SrPt4Sb6 (C2/c)

This crystal was built from SrPt4As6 (C2/c) by replacing As by Sb.

Structure relaxed by r2SCAN in the program VASP. Also run on that structure: the hybrid HSE06 (VASP). Relaxed separately: PBEsol (VASP) and the machine-learned potential MACE-MPA-0.

Computing times, on virtual CPUs of a shared Intel Xeon server
Method | k-points | One run
r2SCAN (VASP) | 5×5×3 | 5.1 min on 8 CPUs
PBEsol (VASP) | 5×5×3 | 4 min on 6 CPUs
HSE06 (VASP) | 3×3×2 | 26 min on 16 CPUs
MACE-MPA-0 | n/a | under 1 s on 1 CPU
One run is the wall time to compute the 22-atom cell from scratch, at fixed geometry with those k-points, plus any analysis of its bands, orbitals and charges, which differs between methods.

Spin-orbit coupling is left out of the properties listed below, though the crystal holds Pt and Sb.

Band gap (eV): r2SCAN gives 0.03, HSE06 gives 0.14, PBEsol gives 0.00
Formation energy (eV/atom): r2SCAN gives −0.700, PBEsol gives −0.605, MACE-MPA-0 gives −0.599
Volume per atom (Å³): r2SCAN gives 24.55, PBEsol gives 24.08, MACE-MPA-0 gives 25.05
Bulk modulus (GPa): MACE-MPA-0 gives 84

At 0 K, MACE-MPA-0 finds no imaginary vibration at the zone centre.

data_SrPt4Sb6
_symmetry_space_group_name_H-M 'C2/c'
_symmetry_Int_Tables_number 15
_cell_length_a 9.283
_cell_length_b 8.963
_cell_length_c 12.984
_cell_angle_alpha 90
_cell_angle_beta 91.42
_cell_angle_gamma 90
loop_
_atom_site_label
_atom_site_fract_x
_atom_site_fract_y
_atom_site_fract_z
Sb1 0.3759 0.0171 0.312
Sb2 0.3776 0.2545 0.0599
Sb3 0.2526 0.1203 0.5611
Sr1 0 0.0888 0.25
Pt1 0 0 0
Pt2 0 0.5 0
Pt3 0.283 0.2872 0.2495